Relaxed structures: HfTaNbC2

Biaxial strain was applied to HfTaNbC2 in the (001) plane. Positive strain is tensile. Indices refer to the conventional cell of the ordered crystal (Imm2). The atoms and the rest of the lattice relaxed, so that the only stress is the imposed one.

HfTaNbC2 (Imm2), relaxed in PBEsol:
{"group": "Imm2", "cell": {"a": 3.197, "b": 4.335, "c": 9.76}, "sites": [["C", "2a", 0, 0, 0.3339], ["C", "2a", 0, 0, 0.6669], ["Hf", "2b", 0, 0.5, 0.9996], ["Nb", "2b", 0, 0.5, 0.6835], ["Ta", "2b", 0, 0.5, 0.316]]}

HfTaNbC2 (Imm2), relaxed in HSE06:
{"group": "Imm2", "cell": {"a": 3.214, "b": 4.331, "c": 9.846}, "sites": [["C", "2b", 0, 0.5, 0.3341], ["C", "2b", 0, 0.5, 0.6666], ["Hf", "2a", 0, 0, 0.9996], ["Nb", "2a", 0, 0, 0.6855], ["Ta", "2a", 0, 0, 0.3141]]}

HfTaNbC2 (Imm2), -2% biaxial strain in the (001) plane, relaxed in r2SCAN:
{"group": "Imm2", "cell": {"a": 3.153, "b": 4.266, "c": 9.975}, "sites": [["C", "2a", 0, 0, 0.3351], ["C", "2a", 0, 0, 0.666], ["Hf", "2b", 0, 0.5, 0.9997], ["Nb", "2b", 0, 0.5, 0.6833], ["Ta", "2b", 0, 0.5, 0.316]]}

HfTaNbC2 (Imm2), -2% biaxial strain in the (001) plane, relaxed in PBEsol:
{"group": "Imm2", "cell": {"a": 3.133, "b": 4.248, "c": 9.894}, "sites": [["C", "2b", 0, 0.5, 0.3347], ["C", "2b", 0, 0.5, 0.666], ["Hf", "2a", 0, 0, 0.9997], ["Nb", "2a", 0, 0, 0.6831], ["Ta", "2a", 0, 0, 0.3164]]}

HfTaNbC2 (Imm2), -2% biaxial strain in the (001) plane, relaxed in HSE06:
{"group": "Imm2", "cell": {"a": 3.152, "b": 4.244, "c": 9.974}, "sites": [["C", "2a", 0, 0, 0.335], ["C", "2a", 0, 0, 0.6658], ["Hf", "2b", 0, 0.5, 0.9997], ["Nb", "2b", 0, 0.5, 0.6848], ["Ta", "2b", 0, 0.5, 0.3148]]}

HfTaNbC2 (Imm2), -1% biaxial strain in the (001) plane, relaxed in r2SCAN:
{"group": "Imm2", "cell": {"a": 3.185, "b": 4.309, "c": 9.909}, "sites": [["C", "2a", 0, 0, 0.3347], ["C", "2a", 0, 0, 0.6664], ["Hf", "2b", 0, 0.5, 0.9996], ["Nb", "2b", 0, 0.5, 0.6837], ["Ta", "2b", 0, 0.5, 0.3156]]}

HfTaNbC2 (Imm2), -1% biaxial strain in the (001) plane, relaxed in PBEsol:
{"group": "Imm2", "cell": {"a": 3.165, "b": 4.292, "c": 9.826}, "sites": [["C", "2a", 0, 0, 0.3343], ["C", "2a", 0, 0, 0.6665], ["Hf", "2b", 0, 0.5, 0.9997], ["Nb", "2b", 0, 0.5, 0.6833], ["Ta", "2b", 0, 0.5, 0.3162]]}

HfTaNbC2 (Imm2), -1% biaxial strain in the (001) plane, relaxed in HSE06:
{"group": "Imm2", "cell": {"a": 3.184, "b": 4.288, "c": 9.906}, "sites": [["C", "2a", 0, 0, 0.3345], ["C", "2a", 0, 0, 0.6662], ["Hf", "2b", 0, 0.5, 0.9996], ["Nb", "2b", 0, 0.5, 0.6853], ["Ta", "2b", 0, 0.5, 0.3143]]}

HfTaNbC2 (Imm2), +1% biaxial strain in the (001) plane, relaxed in r2SCAN:
{"group": "Imm2", "cell": {"a": 3.249, "b": 4.396, "c": 9.779}, "sites": [["C", "2b", 0, 0.5, 0.3338], ["C", "2b", 0, 0.5, 0.6673], ["Hf", "2a", 0, 0, 0.9996], ["Nb", "2a", 0, 0, 0.6841], ["Ta", "2a", 0, 0, 0.3152]]}

HfTaNbC2 (Imm2), +1% biaxial strain in the (001) plane, relaxed in PBEsol:
{"group": "Imm2", "cell": {"a": 3.229, "b": 4.378, "c": 9.693}, "sites": [["C", "2b", 0, 0.5, 0.3335], ["C", "2b", 0, 0.5, 0.6674], ["Hf", "2a", 0, 0, 0.9996], ["Nb", "2a", 0, 0, 0.6837], ["Ta", "2a", 0, 0, 0.3159]]}

HfTaNbC2 (Imm2), +1% biaxial strain in the (001) plane, relaxed in HSE06:
{"group": "Imm2", "cell": {"a": 3.248, "b": 4.374, "c": 9.781}, "sites": [["C", "2b", 0, 0.5, 0.3336], ["C", "2b", 0, 0.5, 0.6672], ["Hf", "2a", 0, 0, 0.9995], ["Nb", "2a", 0, 0, 0.6857], ["Ta", "2a", 0, 0, 0.314]]}

HfTaNbC2 (Imm2), +2% biaxial strain in the (001) plane, relaxed in r2SCAN:
{"group": "Imm2", "cell": {"a": 3.281, "b": 4.44, "c": 9.714}, "sites": [["C", "2a", 0, 0, 0.3334], ["C", "2a", 0, 0, 0.6678], ["Hf", "2b", 0, 0.5, 0.9995], ["Nb", "2b", 0, 0.5, 0.6843], ["Ta", "2b", 0, 0.5, 0.315]]}

HfTaNbC2 (Imm2), +2% biaxial strain in the (001) plane, relaxed in PBEsol:
{"group": "Imm2", "cell": {"a": 3.261, "b": 4.422, "c": 9.623}, "sites": [["C", "2a", 0, 0, 0.333], ["C", "2a", 0, 0, 0.6678], ["Hf", "2b", 0, 0.5, 0.9996], ["Nb", "2b", 0, 0.5, 0.6837], ["Ta", "2b", 0, 0.5, 0.3158]]}

HfTaNbC2 (Imm2), +2% biaxial strain in the (001) plane, relaxed in HSE06:
{"group": "Imm2", "cell": {"a": 3.28, "b": 4.417, "c": 9.712}, "sites": [["C", "2b", 0, 0.5, 0.333], ["C", "2b", 0, 0.5, 0.6678], ["Hf", "2a", 0, 0, 0.9995], ["Nb", "2a", 0, 0, 0.6859], ["Ta", "2a", 0, 0, 0.3139]]}

HfTaNbC2 (Imm2), +2% biaxial strain in the (001) plane, other dimensions held, relaxed in r2SCAN:
{"group": "Imm2", "cell": {"a": 3.281, "b": 4.44, "c": 9.842}, "sites": [["C", "2a", 0, 0, 0.334], ["C", "2a", 0, 0, 0.6673], ["Hf", "2b", 0, 0.5, 0.9995], ["Nb", "2b", 0, 0.5, 0.6856], ["Ta", "2b", 0, 0.5, 0.3137]]}

HfTaNbC2 (Imm2), +2% biaxial strain in the (001) plane, other dimensions held, relaxed in PBEsol:
{"group": "Imm2", "cell": {"a": 3.261, "b": 4.422, "c": 9.76}, "sites": [["C", "2a", 0, 0, 0.3337], ["C", "2a", 0, 0, 0.6673], ["Hf", "2b", 0, 0.5, 0.9995], ["Nb", "2b", 0, 0.5, 0.6852], ["Ta", "2b", 0, 0.5, 0.3143]]}

HfTaNbC2 (Imm2), +2% biaxial strain in the (001) plane, other dimensions held, relaxed in HSE06:
{"group": "Imm2", "cell": {"a": 3.28, "b": 4.417, "c": 9.843}, "sites": [["C", "2b", 0, 0.5, 0.3336], ["C", "2b", 0, 0.5, 0.6672], ["Hf", "2a", 0, 0, 0.9994], ["Nb", "2a", 0, 0, 0.6872], ["Ta", "2a", 0, 0, 0.3125]]}
